Relaxed structures: NaF

In NaF, a fraction x of the F atoms was replaced by Br. Every composition used one cell of 8 atoms with 4 of these sites, and the atoms and the lattice relaxed.

NaF (Fm-3m), relaxed in r2SCAN (our DFT code):
{"group": "Fm-3m", "cell": {"a": 4.595}, "sites": [["F", "4b", 0, 0, 0.5], ["Na", "4a", 0, 0, 0]]}

NaF (Fm-3m), relaxed in PBEsol+D3(BJ) (GPAW):
{"group": "Fm-3m", "cell": {"a": 4.557}, "sites": [["F", "4b", 0, 0, 0.5], ["Na", "4a", 0, 0, 0]]}

NaF (Fm-3m), relaxed in SCAN+rVV10 (VASP):
{"group": "Fm-3m", "cell": {"a": 4.542}, "sites": [["F", "4b", 0, 0, 0.5], ["Na", "4a", 0, 0, 0]]}

Na4BrF3 (Pm-3m), unstable to distortion according to a learned potential, relaxed in r2SCAN (our DFT code):
{"group": "Pm-3m", "cell": {"a": 5.121}, "sites": [["Br", "1b", 0.5, 0.5, 0.5], ["F", "3d", 0, 0, 0.5], ["Na", "1a", 0, 0, 0], ["Na", "3c", 0, 0.5, 0.5]]}

Na4BrF3 (Pm-3m), unstable to distortion according to a learned potential, relaxed in PBEsol+D3(BJ) (GPAW):
{"group": "Pm-3m", "cell": {"a": 5.049}, "sites": [["Br", "1b", 0.5, 0.5, 0.5], ["F", "3d", 0, 0, 0.5], ["Na", "1a", 0, 0, 0], ["Na", "3c", 0, 0.5, 0.5]]}

Na4BrF3 (Pm-3m), unstable to distortion according to a learned potential, relaxed in SCAN+rVV10 (VASP):
{"group": "Pm-3m", "cell": {"a": 5.072}, "sites": [["Br", "1b", 0.5, 0.5, 0.5], ["F", "3d", 0, 0, 0.5], ["Na", "1a", 0, 0, 0], ["Na", "3c", 0, 0.5, 0.5]]}

Na2BrF (P4/mmm), relaxed in r2SCAN (our DFT code):
{"group": "P4/mmm", "cell": {"a": 3.89, "c": 5.431}, "sites": [["Br", "1b", 0, 0, 0.5], ["F", "1c", 0.5, 0.5, 0], ["Na", "1a", 0, 0, 0], ["Na", "1d", 0.5, 0.5, 0.5]]}

Na2BrF (P4/mmm), relaxed in PBEsol+D3(BJ) (GPAW):
{"group": "P4/mmm", "cell": {"a": 3.819, "c": 5.343}, "sites": [["Br", "1b", 0, 0, 0.5], ["F", "1c", 0.5, 0.5, 0], ["Na", "1a", 0, 0, 0], ["Na", "1d", 0.5, 0.5, 0.5]]}

Na2BrF (P4/mmm), relaxed in SCAN+rVV10 (VASP):
{"group": "P4/mmm", "cell": {"a": 3.847, "c": 5.372}, "sites": [["Br", "1b", 0, 0, 0.5], ["F", "1c", 0.5, 0.5, 0], ["Na", "1a", 0, 0, 0], ["Na", "1d", 0.5, 0.5, 0.5]]}

Na4Br3F (Pm-3m), unstable to distortion according to a learned potential, relaxed in r2SCAN (our DFT code):
{"group": "Pm-3m", "cell": {"a": 5.742}, "sites": [["Br", "3c", 0, 0.5, 0.5], ["F", "1a", 0, 0, 0], ["Na", "1b", 0.5, 0.5, 0.5], ["Na", "3d", 0, 0, 0.5]]}

Na4Br3F (Pm-3m), unstable to distortion according to a learned potential, relaxed in PBEsol+D3(BJ) (GPAW):
{"group": "Pm-3m", "cell": {"a": 5.623}, "sites": [["Br", "3c", 0, 0.5, 0.5], ["F", "1a", 0, 0, 0], ["Na", "1b", 0.5, 0.5, 0.5], ["Na", "3d", 0, 0, 0.5]]}

Na4Br3F (Pm-3m), unstable to distortion according to a learned potential, relaxed in SCAN+rVV10 (VASP):
{"group": "Pm-3m", "cell": {"a": 5.677}, "sites": [["Br", "3c", 0, 0.5, 0.5], ["F", "1a", 0, 0, 0], ["Na", "1b", 0.5, 0.5, 0.5], ["Na", "3d", 0, 0, 0.5]]}

NaBr (Fm-3m), relaxed in SCAN+rVV10 (VASP):
{"group": "Fm-3m", "cell": {"a": 5.865}, "sites": [["Br", "4b", 0, 0, 0.5], ["Na", "4a", 0, 0, 0]]}
